Relaxed structures: Mg2AuAg

In Mg2AuAg, every Ag atom was replaced by Cu, Rh or In. Each began in the structure of Mg2AuAg, and the atoms and the lattice relaxed within its symmetry.

Mg2AuAg (P4/mmm), relaxed in LDA (GPAW):
{"group": "P4/mmm", "cell": {"a": 4.501, "c": 3.309}, "sites": [["Ag", "1a", 0, 0, 0], ["Au", "1c", 0.5, 0.5, 0], ["Mg", "2e", 0, 0.5, 0.5]]}

Mg2AuAg (P4/mmm), relaxed in mBEEF (VASP):
{"group": "P4/mmm", "cell": {"a": 4.557, "c": 3.339}, "sites": [["Ag", "1a", 0, 0, 0], ["Au", "1c", 0.5, 0.5, 0], ["Mg", "2e", 0, 0.5, 0.5]]}

Mg2AuAg (P4/mmm), relaxed in r2SCAN+rVV10 (VASP):
{"group": "P4/mmm", "cell": {"a": 4.557, "c": 3.354}, "sites": [["Ag", "1a", 0, 0, 0], ["Au", "1c", 0.5, 0.5, 0], ["Mg", "2e", 0, 0.5, 0.5]]}

Mg2AuAg (P4/mmm), relaxed in optB88-vdW (CP2K):
{"group": "P4/mmm", "cell": {"a": 4.63, "c": 3.396}, "sites": [["Ag", "1a", 0, 0, 0], ["Au", "1c", 0.5, 0.5, 0], ["Mg", "2e", 0, 0.5, 0.5]]}

Mg2AuCu (P4/mmm), relaxed in PBEsol (our DFT code):
{"group": "P4/mmm", "cell": {"a": 4.431, "c": 3.307}, "sites": [["Au", "1c", 0.5, 0.5, 0], ["Cu", "1a", 0, 0, 0], ["Mg", "2e", 0, 0.5, 0.5]]}

Mg2AuCu (P4/mmm), relaxed in LDA (GPAW):
{"group": "P4/mmm", "cell": {"a": 4.373, "c": 3.268}, "sites": [["Au", "1c", 0.5, 0.5, 0], ["Cu", "1a", 0, 0, 0], ["Mg", "2e", 0, 0.5, 0.5]]}

Mg2AuCu (P4/mmm), relaxed in mBEEF (VASP):
{"group": "P4/mmm", "cell": {"a": 4.451, "c": 3.26}, "sites": [["Au", "1c", 0.5, 0.5, 0], ["Cu", "1a", 0, 0, 0], ["Mg", "2e", 0, 0.5, 0.5]]}

Mg2AuCu (P4/mmm), relaxed in r2SCAN+rVV10 (VASP):
{"group": "P4/mmm", "cell": {"a": 4.427, "c": 3.303}, "sites": [["Au", "1c", 0.5, 0.5, 0], ["Cu", "1a", 0, 0, 0], ["Mg", "2e", 0, 0.5, 0.5]]}

Mg2AuCu (P4/mmm), relaxed in optB88-vdW (CP2K):
{"group": "P4/mmm", "cell": {"a": 4.502, "c": 3.339}, "sites": [["Au", "1c", 0.5, 0.5, 0], ["Cu", "1a", 0, 0, 0], ["Mg", "2e", 0, 0.5, 0.5]]}

Mg2AuRh (P4/mmm), relaxed in PBEsol (our DFT code):
{"group": "P4/mmm", "cell": {"a": 4.262, "c": 3.456}, "sites": [["Au", "1c", 0.5, 0.5, 0], ["Mg", "2e", 0, 0.5, 0.5], ["Rh", "1a", 0, 0, 0]]}

Mg2AuRh (P4/mmm), relaxed in LDA (GPAW):
{"group": "P4/mmm", "cell": {"a": 4.228, "c": 3.41}, "sites": [["Au", "1c", 0.5, 0.5, 0], ["Mg", "2e", 0, 0.5, 0.5], ["Rh", "1a", 0, 0, 0]]}

Mg2AuRh (P4/mmm), relaxed in mBEEF (VASP):
{"group": "P4/mmm", "cell": {"a": 4.289, "c": 3.376}, "sites": [["Au", "1c", 0.5, 0.5, 0], ["Mg", "2e", 0, 0.5, 0.5], ["Rh", "1a", 0, 0, 0]]}

Mg2AuRh (P4/mmm), relaxed in r2SCAN+rVV10 (VASP):
{"group": "P4/mmm", "cell": {"a": 4.294, "c": 3.397}, "sites": [["Au", "1c", 0.5, 0.5, 0], ["Mg", "2e", 0, 0.5, 0.5], ["Rh", "1a", 0, 0, 0]]}

Mg2AuRh (P4/mmm), relaxed in optB88-vdW (CP2K):
{"group": "P4/mmm", "cell": {"a": 4.337, "c": 3.48}, "sites": [["Au", "1c", 0.5, 0.5, 0], ["Mg", "2e", 0, 0.5, 0.5], ["Rh", "1a", 0, 0, 0]]}

Mg2AuIn (P4/mmm), unstable to distortion according to a learned potential, relaxed in PBEsol (our DFT code):
{"group": "P4/mmm", "cell": {"a": 4.481, "c": 3.86}, "sites": [["Au", "1c", 0.5, 0.5, 0], ["In", "1a", 0, 0, 0], ["Mg", "2e", 0, 0.5, 0.5]]}

Mg2AuIn (P4/mmm), unstable to distortion according to a learned potential, relaxed in LDA (GPAW):
{"group": "P4/mmm", "cell": {"a": 4.42, "c": 3.802}, "sites": [["Au", "1c", 0.5, 0.5, 0], ["In", "1a", 0, 0, 0], ["Mg", "2e", 0, 0.5, 0.5]]}

Mg2AuIn (P4/mmm), unstable to distortion according to a learned potential, relaxed in mBEEF (VASP):
{"group": "P4/mmm", "cell": {"a": 4.482, "c": 3.822}, "sites": [["Au", "1c", 0.5, 0.5, 0], ["In", "1a", 0, 0, 0], ["Mg", "2e", 0, 0.5, 0.5]]}

Mg2AuIn (P4/mmm), unstable to distortion according to a learned potential, relaxed in r2SCAN+rVV10 (VASP):
{"group": "P4/mmm", "cell": {"a": 4.474, "c": 3.858}, "sites": [["Au", "1c", 0.5, 0.5, 0], ["In", "1a", 0, 0, 0], ["Mg", "2e", 0, 0.5, 0.5]]}

Mg2AuIn (P4/mmm), unstable to distortion according to a learned potential, relaxed in optB88-vdW (CP2K):
{"group": "P4/mmm", "cell": {"a": 4.579, "c": 3.878}, "sites": [["Au", "1c", 0.5, 0.5, 0], ["In", "1a", 0, 0, 0], ["Mg", "2e", 0, 0.5, 0.5]]}

Mg2AuCu (P4/mmm), held on the lattice of Mg2AuAg, relaxed in r2SCAN (our DFT code):
{"group": "P4/mmm", "cell": {"a": 4.581, "c": 3.371}, "sites": [["Au", "1c", 0.5, 0.5, 0], ["Cu", "1a", 0, 0, 0], ["Mg", "2e", 0, 0.5, 0.5]]}

Mg2AuCu (P4/mmm), held on the lattice of Mg2AuAg, relaxed in PBEsol (our DFT code):
{"group": "P4/mmm", "cell": {"a": 4.559, "c": 3.354}, "sites": [["Au", "1c", 0.5, 0.5, 0], ["Cu", "1a", 0, 0, 0], ["Mg", "2e", 0, 0.5, 0.5]]}

Mg2AuCu (P4/mmm), held on the lattice of Mg2AuAg, relaxed in LDA (GPAW):
{"group": "P4/mmm", "cell": {"a": 4.501, "c": 3.309}, "sites": [["Au", "1c", 0.5, 0.5, 0], ["Cu", "1a", 0, 0, 0], ["Mg", "2e", 0, 0.5, 0.5]]}

Mg2AuCu (P4/mmm), held on the lattice of Mg2AuAg, relaxed in mBEEF (VASP):
{"group": "P4/mmm", "cell": {"a": 4.557, "c": 3.339}, "sites": [["Au", "1c", 0.5, 0.5, 0], ["Cu", "1a", 0, 0, 0], ["Mg", "2e", 0, 0.5, 0.5]]}

Mg2AuCu (P4/mmm), held on the lattice of Mg2AuAg, relaxed in r2SCAN+rVV10 (VASP):
{"group": "P4/mmm", "cell": {"a": 4.557, "c": 3.354}, "sites": [["Au", "1c", 0.5, 0.5, 0], ["Cu", "1a", 0, 0, 0], ["Mg", "2e", 0, 0.5, 0.5]]}
